Relaxed structures: LaAlTe2

In LaAlTe2, one Te atom in 12 (next to 1 Al) was replaced by P or Bi. All runs used one cell of 24 atoms, in which the atoms and the lattice relaxed.

LaAlTe2 (Pm), relaxed in SG4 (VASP):
{"group": "Pm", "cell": {"a": 4.342, "b": 4.38, "c": 6.223, "beta": 110.27}, "sites": [["Al", "1a", 0.106, 0, 0.3945], ["La", "1b", 0.9959, 0.5, 0.998], ["Te", "1a", 0.4219, 0, 0.8483], ["Te", "1b", 0.6932, 0.5, 0.4191]]}

LaAlTe2 (Pm), relaxed in r2SCAN+D4+SOC (our DFT code):
{"group": "Pm", "cell": {"a": 4.494, "b": 4.407, "c": 6.337, "beta": 110.47}, "sites": [["Al", "1b", 0.6869, 0.5, 0.6006], ["La", "1a", 0.0034, 0, 0.9992], ["Te", "1a", 0.2867, 0, 0.5831], ["Te", "1b", 0.5802, 0.5, 0.1573]]}

P substituting for Te (next to 1 Al) in LaAlTe2 (Pm), 1 in 12, relaxed in r2SCAN (our DFT code):
24
Lattice="0 8.765 0 6.6331 -4.3825 -5.95 -6.7085 4.3825 -5.9759" pbc="T T T"
Al 1.797 2.191 -8.762
Te -0.103 4.359 -8.406
Al -2.748 6.574 -8.396
Te -0.103 8.789 -8.406
Al -2.751 2.191 -8.32
Al 1.618 6.574 -8.328
La 2.183 0.025 -5.975
La 2.183 4.357 -5.975
La -6.604 4.48 -5.898
La -2.355 4.478 -5.9
La -6.604 8.668 -5.898
La -2.355 8.67 -5.9
Te -0.092 2.191 -5.052
P -4.504 6.574 -5.147
Te 4.382 -2.191 -4.996
Te 4.455 2.191 -5.038
Te -0.015 6.574 -4.993
Te -4.475 10.956 -4.994
Te 2.17 0.024 -2.473
Te 2.17 4.359 -2.473
Al -0.477 2.191 -2.422
Te -2.249 4.403 -2.445
Te -2.249 8.744 -2.445
Al -0.452 6.574 -2.331

P substituting for Te (next to 1 Al) in LaAlTe2 (Pm), 1 in 12, relaxed in PBEsol (our DFT code):
24
Lattice="0 8.7198 0 6.4375 -4.3599 -5.8694 -6.4689 4.3599 -5.8485" pbc="T T T"
La 0.013 0.102 -11.633
La 0.013 4.258 -11.633
Al 1.916 2.18 -8.579
Te -0.138 4.344 -8.259
Te -0.138 8.736 -8.259
Al -2.469 6.54 -8.215
Al 1.713 6.54 -8.166
Al -2.504 2.18 -8.129
La 2.084 0.045 -5.871
La 2.084 4.315 -5.871
La -2.304 4.462 -5.774
La -2.304 8.618 -5.774
P -4.371 6.54 -5.078
Te 4.2 -2.18 -4.951
Te -0.129 2.18 -5.004
Te 4.303 2.18 -5.006
Te -0.023 6.54 -4.935
Te -4.359 10.9 -4.934
Te 2.062 0.036 -2.444
Al -0.273 2.18 -2.357
Te 2.062 4.324 -2.444
Te -2.205 4.367 -2.397
Te -2.205 8.712 -2.397
Al -0.32 6.54 -2.261

P substituting for Te (next to 1 Al) in LaAlTe2 (Pm), 1 in 12, relaxed in SG4 (VASP):
24
Lattice="0 8.6876 0 6.3988 -4.3438 -5.8541 -6.4177 4.3438 -5.8197" pbc="T T T"
La 0.012 0.103 -11.588
La 0.012 4.241 -11.588
Al 1.943 2.172 -8.547
Te -0.144 4.328 -8.23
Al -2.407 6.516 -8.176
Te -0.144 8.704 -8.23
Al -2.448 2.172 -8.085
Al 1.741 6.516 -8.132
La 2.065 0.05 -5.85
La 2.065 4.294 -5.85
La -2.293 4.448 -5.746
La -2.293 8.584 -5.746
P -4.343 6.516 -5.063
Te -0.138 2.172 -4.99
Te 4.275 2.172 -4.998
Te 4.162 -2.172 -4.937
Te -0.022 6.516 -4.918
Te -4.333 10.86 -4.917
Te 2.039 0.036 -2.442
Te -2.196 4.346 -2.388
Te 2.039 4.307 -2.442
Te -2.196 8.686 -2.388
Al -0.227 2.172 -2.343
Al -0.289 6.516 -2.245

P substituting for Te (next to 1 Al) in LaAlTe2 (Pm), 1 in 12, relaxed in r2SCAN+D4+SOC (our DFT code):
24
Lattice="0 8.7288 0 6.6026 -4.3644 -5.9328 -6.6672 4.3644 -5.9471" pbc="T T T"
Al 1.812 2.182 -8.719
Te -0.106 4.34 -8.375
Al -2.711 6.547 -8.359
Te -0.106 8.753 -8.375
Al -2.719 2.182 -8.282
Al 1.623 6.547 -8.294
La 2.172 0.029 -5.955
La 2.172 4.335 -5.955
La -6.568 4.462 -5.869
La -2.34 4.46 -5.874
La -6.568 8.631 -5.869
La -2.34 8.633 -5.874
P -4.475 6.547 -5.121
Te 4.358 -2.182 -4.982
Te -0.092 2.182 -5.036
Te 4.437 2.182 -5.026
Te -0.01 6.547 -4.976
Te -4.448 10.911 -4.973
Te 2.154 0.026 -2.468
Te 2.154 4.339 -2.468
Al -0.456 2.182 -2.409
Te -2.24 4.385 -2.436
Te -2.24 8.708 -2.436
Al -0.437 6.547 -2.32

P substituting for Te (next to 1 Al) in LaAlTe2 (Pm), 1 in 12, relaxed in HSE06 (our DFT code):
24
Lattice="0 8.7265 0 6.5776 -4.3633 -5.9131 -6.645 4.3633 -5.9308" pbc="T T T"
Al 1.827 2.182 -8.683
Te -0.113 4.345 -8.353
Te -0.113 8.744 -8.353
Al -2.708 6.545 -8.325
Al 1.624 6.545 -8.264
Al -2.701 2.182 -8.249
La 2.162 0.031 -5.94
La 2.162 4.332 -5.94
La -2.338 4.459 -5.862
La -2.338 8.631 -5.862
La -6.548 4.46 -5.848
La -6.548 8.63 -5.848
P -4.464 6.545 -5.114
Te 4.339 -2.182 -4.968
Te -0.095 2.182 -5.027
Te 4.414 2.182 -5.009
Te -0.018 6.545 -4.964
Te -4.439 10.908 -4.966
Te 2.137 0.017 -2.461
Te 2.137 4.346 -2.461
Al -0.429 2.182 -2.399
Te -2.232 4.375 -2.429
Te -2.232 8.715 -2.429
Al -0.432 6.545 -2.308

Bi substituting for Te (next to 1 Al) in LaAlTe2 (Pm), 1 in 12, relaxed in r2SCAN (our DFT code):
24
Lattice="0 8.8509 0 6.7321 -4.4254 -5.9839 -6.7983 4.4254 -5.9994" pbc="T T T"
Al 1.721 2.213 -8.476
Te -0.069 4.43 -8.453
Te -0.069 8.846 -8.453
Al -2.813 2.213 -8.419
Al -2.85 6.638 -8.387
Al 1.671 6.638 -8.395
La 2.237 -0.006 -5.983
La -6.768 4.414 -5.979
La -2.273 4.415 -5.98
La 2.237 4.432 -5.983
La -6.768 8.862 -5.979
La -2.273 8.861 -5.98
Bi -4.52 6.638 -5.163
Te 4.492 -2.213 -5.053
Te -0.004 2.213 -5.035
Te 4.47 2.213 -5.03
Te -0.02 6.638 -5.046
Te -4.525 11.064 -5.043
Te 2.217 -0.008 -2.487
Te -2.285 4.428 -2.481
Te 2.217 4.433 -2.487
Te -2.285 8.849 -2.481
Al -0.518 2.213 -2.404
Al -0.535 6.638 -2.41

Bi substituting for Te (next to 1 Al) in LaAlTe2 (Pm), 1 in 12, relaxed in PBEsol (our DFT code):
24
Lattice="0 8.8281 0 6.5089 -4.4141 -5.9024 -6.5367 4.4141 -5.8768" pbc="T T T"
La -0.052 4.431 -11.753
La -0.052 8.811 -11.753
Al 1.825 2.207 -8.294
Te -0.087 4.413 -8.321
Te -0.087 8.829 -8.321
Al -2.565 2.207 -8.243
Al -2.597 6.621 -8.196
Al 1.745 6.621 -8.236
La 2.135 -0.003 -5.876
La -2.206 4.398 -5.862
La 2.135 4.417 -5.876
La -2.206 8.844 -5.862
Bi -4.382 6.621 -5.094
Te 4.313 -2.207 -5.019
Te -0.02 2.207 -4.979
Te 4.294 2.207 -4.987
Te -0.035 6.621 -5
Te -4.38 11.035 -4.983
Te 2.101 0 -2.452
Te 2.101 4.415 -2.452
Te -2.247 4.416 -2.438
Te -2.247 8.826 -2.438
Al -0.351 2.207 -2.319
Al -0.412 6.621 -2.349

Bi substituting for Te (next to 1 Al) in LaAlTe2 (Pm), 1 in 12, relaxed in SG4 (VASP):
24
Lattice="0 8.8005 0 6.4668 -4.4002 -5.889 -6.4805 4.4002 -5.848" pbc="T T T"
Al 1.85 2.2 -8.256
Te -0.089 4.397 -8.299
Te -0.089 8.803 -8.299
Al -2.505 2.2 -8.207
Al -2.535 6.6 -8.154
Al 1.771 6.6 -8.204
La 2.116 -0.002 -5.856
La 6.43 0.02 -5.862
La 2.116 4.403 -5.856
La 6.43 4.38 -5.862
La -2.191 4.382 -5.837
La -2.191 8.818 -5.837
Bi -4.352 6.6 -5.071
Te 4.279 -2.2 -5.011
Te -0.02 2.2 -4.962
Te 4.26 2.2 -4.974
Te -0.037 6.6 -4.987
Te -4.349 11.001 -4.964
Te 2.075 0.002 -2.449
Te -2.241 4.4 -2.433
Te 2.075 4.399 -2.449
Te -2.241 8.801 -2.433
Al -0.309 2.2 -2.301
Al -0.38 6.6 -2.336

Bi substituting for Te (next to 1 Al) in LaAlTe2 (Pm), 1 in 12, relaxed in r2SCAN+D4+SOC (our DFT code):
24
Lattice="0 8.8069 0 6.7158 -4.4035 -5.9629 -6.7672 4.4035 -5.9618" pbc="T T T"
Al -2.789 2.202 -8.37
Al 1.718 2.202 -8.42
Te -0.064 4.409 -8.421
Al 1.688 6.605 -8.352
Te -0.064 8.801 -8.421
Al -2.822 6.605 -8.333
La 2.236 -0.006 -5.956
La -2.256 4.39 -5.952
La 2.236 4.41 -5.956
La -2.256 8.82 -5.952
La -6.742 4.387 -5.941
La -6.742 8.823 -5.941
Bi -4.498 6.605 -5.126
Te 4.484 -2.202 -5.036
Te 0.003 2.202 -5.011
Te 4.461 2.202 -5.01
Te -0.014 6.605 -5.025
Te -4.5 11.009 -5.016
Te 2.207 -0.01 -2.477
Te -2.278 4.402 -2.475
Te 2.207 4.414 -2.477
Te -2.278 8.808 -2.475
Al -0.507 2.202 -2.383
Al -0.522 6.605 -2.396

Bi substituting for Te (next to 1 Al) in LaAlTe2 (Pm), 1 in 12, relaxed in HSE06 (our DFT code):
24
Lattice="0 8.8156 0 6.6651 -4.4078 -5.9476 -6.7289 4.4078 -5.9609" pbc="T T T"
Al -2.748 2.204 -8.356
Al 1.736 2.204 -8.414
Te -0.079 4.41 -8.405
Te -0.079 8.814 -8.405
Al -2.806 6.612 -8.324
Al 1.68 6.612 -8.331
La 2.209 -0.008 -5.946
La -6.707 4.394 -5.942
La -2.254 4.394 -5.944
La 2.209 4.416 -5.946
La -6.707 8.83 -5.942
La -2.254 8.83 -5.944
Bi -4.478 6.612 -5.137
Te 4.443 -2.204 -5.03
Te -0.007 2.204 -5.007
Te 4.42 2.204 -5.003
Te -0.027 6.612 -5.022
Te -4.486 11.02 -5.016
Te 2.184 -0.012 -2.472
Te -2.275 4.406 -2.47
Te 2.184 4.42 -2.472
Te -2.275 8.818 -2.47
Al -0.484 2.204 -2.374
Al -0.516 6.612 -2.39
